CsLiSO (P3m1)

CsLiSO was derived from KLiSO (P3m1; itself made from LiO by substitution) by replacing K by Cs.

How was it computed?
Structure relaxed by PBE in the program Quantum ESPRESSO. Also run on that structure: G0W0@PBE (VASP). Relaxed separately: the machine-learned potential SevenNet-0 and LAK (VASP).

Computing times, on virtual CPUs of a shared server
Method | k-points | One run
PBE (Quantum ESPRESSO) | 7×7×3 | 4.4 min on 1 CPU
LAK (VASP) | 7×7×3 | not given
HSE06 (VASP) | 4×4×2 | not given
G0W0@PBE (VASP) | 3×3×1 | not given
SevenNet-0 | n/a | under 1 s on 1 CPU
One run is the wall time to compute the 8-atom cell from scratch, at fixed geometry with those k-points, plus any analysis of its bands, orbitals and charges, which differs between methods.

A machine-learned potential finds that this structure, once disturbed, distorts and gains at least 139 meV per atom. The G0W0@PBE gap is rough, as its k-mesh is coarse. The formation energy's elemental references include the S8 molecule.

Where are the atoms?
The crystal is trigonal (P3m1). Its primitive cell in extended XYZ format, in Å:
8
Lattice="4.8406 0 0 -2.4203 4.1921 0 0 0 10.3091" pbc="T T T"
Li 0 0 1.538
Li 0 2.795 0.248
O 2.42 1.397 3.216
O 0 2.795 8.82
S 0 2.795 7.114
S 2.42 1.397 1.577
Cs 0 0 4.974
Cs 2.42 1.397 8.595

What is known of its stability?
At 0 K, SevenNet-0 finds it unstable, with imaginary vibration at the zone centre (down to 80i cm⁻¹).

What does the calculation predict?
Band gap (eV): PBE gives 0.94, G0W0@PBE gives 2.44, LAK gives 1.17
Formation energy (eV/atom): PBE gives −0.949, SevenNet-0 gives −0.907, LAK gives −1.102
Volume per atom (Å³): PBE gives 26.15, SevenNet-0 gives 26.68, LAK gives 25.96
Harmonic-mean electron mass (m_e): PBE gives 0.665
Harmonic-mean hole mass (m_e): PBE gives 5.47

In PBE the gap is indirect; the valence edge is mainly S p and O p.